Relaxed structures: HfB12

In HfB12, every Hf atom was replaced by Ti, Nb or Ta. Each began in the structure of HfB12, and the atoms and the lattice relaxed within its symmetry.

HfB12 (Fm-3m), relaxed in LDA (VASP):
{"group": "Fm-3m", "cell": {"a": 7.299}, "sites": [["B", "48i", 0, 0.1696, 0.3304], ["Hf", "4a", 0, 0, 0]]}

HfB12 (Fm-3m), relaxed in BEEF-vdW (VASP):
{"group": "Fm-3m", "cell": {"a": 7.379}, "sites": [["B", "48i", 0, 0.1698, 0.3302], ["Hf", "4a", 0, 0, 0]]}

HfB12 (Fm-3m), relaxed in LAK (VASP):
{"group": "Fm-3m", "cell": {"a": 7.385}, "sites": [["B", "48i", 0, 0.1697, 0.3303], ["Hf", "4a", 0, 0, 0]]}

TiB12 (Fm-3m), unstable to distortion according to a learned potential, relaxed in r2SCAN (VASP):
{"group": "Fm-3m", "cell": {"a": 7.34}, "sites": [["B", "48i", 0, 0.1698, 0.3302], ["Ti", "4a", 0, 0, 0]]}

TiB12 (Fm-3m), unstable to distortion according to a learned potential, relaxed in PBEsol (GPAW):
{"group": "Fm-3m", "cell": {"a": 7.316}, "sites": [["B", "48i", 0, 0.1697, 0.3303], ["Ti", "4a", 0, 0, 0]]}

TiB12 (Fm-3m), unstable to distortion according to a learned potential, relaxed in LAK (VASP):
{"group": "Fm-3m", "cell": {"a": 7.352}, "sites": [["B", "48i", 0, 0.1697, 0.3303], ["Ti", "4a", 0, 0, 0]]}

NbB12 (Fm-3m), unstable to distortion according to a learned potential, relaxed in PBEsol (GPAW):
{"group": "Fm-3m", "cell": {"a": 7.314}, "sites": [["B", "48i", 0, 0.1699, 0.3301], ["Nb", "4a", 0, 0, 0]]}

NbB12 (Fm-3m), unstable to distortion according to a learned potential, relaxed in LAK (VASP):
{"group": "Fm-3m", "cell": {"a": 7.361}, "sites": [["B", "48i", 0, 0.1699, 0.3301], ["Nb", "4a", 0, 0, 0]]}

TaB12 (Fm-3m), unstable to distortion according to a learned potential, relaxed in PBEsol (GPAW):
{"group": "Fm-3m", "cell": {"a": 7.304}, "sites": [["B", "48i", 0, 0.17, 0.33], ["Ta", "4a", 0, 0, 0]]}

TaB12 (Fm-3m), unstable to distortion according to a learned potential, relaxed in LDA (VASP):
{"group": "Fm-3m", "cell": {"a": 7.258}, "sites": [["B", "48i", 0, 0.1699, 0.3301], ["Ta", "4a", 0, 0, 0]]}

TaB12 (Fm-3m), unstable to distortion according to a learned potential, relaxed in BEEF-vdW (VASP):
{"group": "Fm-3m", "cell": {"a": 7.337}, "sites": [["B", "48i", 0, 0.1701, 0.3299], ["Ta", "4a", 0, 0, 0]]}

TaB12 (Fm-3m), unstable to distortion according to a learned potential, relaxed in LAK (VASP):
{"group": "Fm-3m", "cell": {"a": 7.342}, "sites": [["B", "48i", 0, 0.17, 0.33], ["Ta", "4a", 0, 0, 0]]}

TiB12 (Fm-3m), held on the lattice of HfB12, relaxed in r2SCAN (VASP):
{"group": "Fm-3m", "cell": {"a": 7.369}, "sites": [["B", "48i", 0, 0.1697, 0.3303], ["Ti", "4a", 0, 0, 0]]}

TiB12 (Fm-3m), held on the lattice of HfB12, relaxed in PBEsol (GPAW):
{"group": "Fm-3m", "cell": {"a": 7.351}, "sites": [["B", "48i", 0, 0.1696, 0.3304], ["Ti", "4a", 0, 0, 0]]}

TiB12 (Fm-3m), held on the lattice of HfB12, relaxed in LAK (VASP):
{"group": "Fm-3m", "cell": {"a": 7.385}, "sites": [["B", "48i", 0, 0.1697, 0.3303], ["Ti", "4a", 0, 0, 0]]}
